Crystal record: Sr2FeNiO6 (P4/mmm)

The starting structure is that of SrCoO3 (Pm-3m), with Co replaced by equal parts of Fe and Ni in one ordered arrangement.

We optimised the atoms and lattice with plane-wave PBE in VASP, keeping the symmetry. We then ran rSCAN (VASP) on the result. For comparison we relaxed it with the machine-learned potential MACE-MPA-0.

Computing times, on virtual CPUs of a shared server
Method | k-points | One run
PBE (VASP) | 8×8×4 | 4.1 min on 4 CPUs
rSCAN (VASP) | 8×8×4 | 18 min on 8 CPUs
MACE-MPA-0 | n/a | under 1 s on 1 CPU
One run is the wall time to compute the 10-atom cell from scratch, at fixed geometry with those k-points, plus any analysis of its bands, orbitals and charges, which differs between methods.

PBE often misses the gap of magnetic compounds like this one. The spins were started parallel, and another order may lie lower. The k-mesh alone can make changes of about 3% in the density of states, so its trend here is hardly resolved.

Property | Method and value
Formation energy (eV/atom) | PBE gives −1.763
Spin moment per atom (μB) | PBE gives 0.38, rSCAN gives 0.44
Volume per atom (Å³) | PBE gives 11.33, MACE-MPA-0 gives 11.96
Bulk modulus (GPa) | MACE-MPA-0 gives 129

It has no band gap in PBE, and the states at the Fermi level are mainly O p and Ni d. With 11×11×6 k-points in place of 8×8×4, PBE gives a spin moment per atom of 0.45 μB. Local-orbital PBE in the program CP2K has no result, as it didn't converge within the allowed steps.

The measured saturation moment per atom is 0.36 μB at 5 K (Seki et al., 2016; on samples of about this composition whose sites are disordered; it includes the orbital moment), while PBE gives 0.38 μB.

At 0 K, MACE-MPA-0 finds a vibration that is very soft or unstable.

data_Sr2FeNiO6
_symmetry_space_group_name_H-M 'P4/mmm'
_symmetry_Int_Tables_number 123
_cell_length_a 3.853
_cell_length_b 3.853
_cell_length_c 7.632
_cell_angle_alpha 90
_cell_angle_beta 90
_cell_angle_gamma 90
loop_
_atom_site_label
_atom_site_fract_x
_atom_site_fract_y
_atom_site_fract_z
O1 0 0.5 0
O2 0.5 0.5 0.2545
O3 0 0.5 0.5
Fe1 0.5 0.5 0.5
Ni1 0.5 0.5 0
Sr1 0 0 0.2433